Relaxed structures: FeAsS

In FeAsS, every Fe atom was replaced by Ru or Os. Each began in the structure of FeAsS, and the atoms and the lattice relaxed within its symmetry.

FeAsS (P21/c), relaxed in PBEsol (VASP):
{"group": "P2_1/c", "cell": {"a": 5.661, "b": 5.593, "c": 5.684, "beta": 112.2}, "sites": [["As", "4e", 0.3536, 0.1329, 0.1278], ["Fe", "4e", 0.212, 0.5091, 0.2027], ["S", "4e", 0.152, 0.6335, 0.8224]]}

FeAsS (P21/c), relaxed in rev-vdW-DF2 (CP2K):
{"group": "P2_1/c", "cell": {"a": 5.749, "b": 5.671, "c": 5.761, "beta": 112.22}, "sites": [["As", "4e", 0.354, 0.1333, 0.1285], ["Fe", "4e", 0.2112, 0.5098, 0.2032], ["S", "4e", 0.1513, 0.6326, 0.8235]]}

RuAsS (P21/c), relaxed in PBEsol (VASP):
{"group": "P2_1/c", "cell": {"a": 5.886, "b": 5.872, "c": 5.934, "beta": 111.31}, "sites": [["As", "4e", 0.3508, 0.1279, 0.1272], ["Ru", "4e", 0.215, 0.5063, 0.2024], ["S", "4e", 0.1569, 0.6278, 0.8147]]}

RuAsS (P21/c), relaxed in LDA (GPAW):
{"group": "P2_1/c", "cell": {"a": 5.849, "b": 5.833, "c": 5.896, "beta": 111.35}, "sites": [["As", "4e", 0.3505, 0.1279, 0.1276], ["Ru", "4e", 0.215, 0.5065, 0.2026], ["S", "4e", 0.1569, 0.6281, 0.815]]}

OsAsS (P21/c), relaxed in PBEsol (VASP):
{"group": "P2_1/c", "cell": {"a": 5.925, "b": 5.897, "c": 5.975, "beta": 111.22}, "sites": [["As", "4e", 0.3512, 0.1282, 0.1254], ["Os", "4e", 0.2162, 0.5059, 0.203], ["S", "4e", 0.1566, 0.6282, 0.8139]]}

OsAsS (P21/c), relaxed in LDA (GPAW):
{"group": "P2_1/c", "cell": {"a": 5.879, "b": 5.849, "c": 5.927, "beta": 111.24}, "sites": [["As", "4e", 0.3509, 0.128, 0.126], ["Os", "4e", 0.2155, 0.5066, 0.203], ["S", "4e", 0.1561, 0.6288, 0.8146]]}

OsAsS (P21/c), relaxed in rev-vdW-DF2 (CP2K):
{"group": "P2_1/c", "cell": {"a": 5.994, "b": 5.949, "c": 6.031, "beta": 111.5}, "sites": [["As", "4e", 0.3517, 0.1292, 0.1259], ["Os", "4e", 0.2148, 0.5068, 0.2033], ["S", "4e", 0.1551, 0.6289, 0.8152]]}

OsAsS (P21/c), held on the lattice of FeAsS, relaxed in PBEsol (VASP):
{"group": "P2_1/c", "cell": {"a": 5.661, "b": 5.593, "c": 5.684, "beta": 112.2}, "sites": [["As", "4e", 0.3496, 0.1279, 0.1284], ["Os", "4e", 0.2167, 0.5067, 0.2023], ["S", "4e", 0.1605, 0.6253, 0.8081]]}

OsAsS (P21/c), held on the lattice of FeAsS, relaxed in LDA (GPAW):
{"group": "P2_1/c", "cell": {"a": 5.621, "b": 5.55, "c": 5.644, "beta": 112.22}, "sites": [["As", "4e", 0.3493, 0.1277, 0.1291], ["Os", "4e", 0.2161, 0.5074, 0.2025], ["S", "4e", 0.1601, 0.626, 0.8093]]}
